Relaxed structures: Ba3SrSi8

In Ba3SrSi8, one Si atom in 16 (site 2 of 2) was replaced by Zn or Ge. All runs used one cell of 24 atoms, in which the atoms and the lattice relaxed.

Ba3SrSi8 (R32), relaxed in PBEsol (GPAW):
{"group": "R32", "cell": {"a": 9.367, "c": 11.557}, "sites": [["Ba", "9d", 0, 0.7509, 0], ["Si", "6c", 0, 0, 0.2122], ["Si", "18f", 0.0502, 0.4456, 0.9018], ["Sr", "3b", 0, 0, 0.5]]}

Zn substituting for Si (site 2 of 2) in Ba3SrSi8 (R32), 1 in 16, relaxed in PBEsol (GPAW):
{"group": "R3", "cell": {"a": 9.402, "c": 23.018}, "sites": [["Ba", "9b", 0.0009, 0.2532, 0.4996], ["Ba", "9b", 0.0848, 0.4149, 0.6651], ["Si", "3a", 0, 0, 0.1048], ["Si", "3a", 0, 0, 0.3968], ["Si", "3a", 0, 0, 0.8945], ["Si", "9b", 0.0508, 0.6028, 0.5487], ["Si", "9b", 0.0511, 0.6061, 0.0478], ["Si", "9b", 0.1091, 0.7278, 0.2829], ["Si", "9b", 0.1123, 0.7275, 0.7838], ["Sr", "3a", 0, 0, 0.2518], ["Sr", "3a", 0, 0, 0.7542], ["Zn", "3a", 0, 0, 0.6143]]}

Ge substituting for Si (site 2 of 2) in Ba3SrSi8 (R32), 1 in 16, relaxed in PBEsol (GPAW):
{"group": "R3", "cell": {"a": 9.398, "c": 23.104}, "sites": [["Ba", "9b", 0.0009, 0.2501, 0.5003], ["Ba", "9b", 0.0012, 0.2502, 0.0004], ["Ge", "3a", 0, 0, 0.3953], ["Si", "3a", 0, 0, 0.1061], ["Si", "3a", 0, 0, 0.6054], ["Si", "3a", 0, 0, 0.8942], ["Si", "9b", 0.0428, 0.6021, 0.0487], ["Si", "9b", 0.0505, 0.6044, 0.5489], ["Si", "9b", 0.1124, 0.7271, 0.2835], ["Si", "9b", 0.1137, 0.7289, 0.7843], ["Sr", "3a", 0, 0, 0.2501], ["Sr", "3a", 0, 0, 0.7506]]}
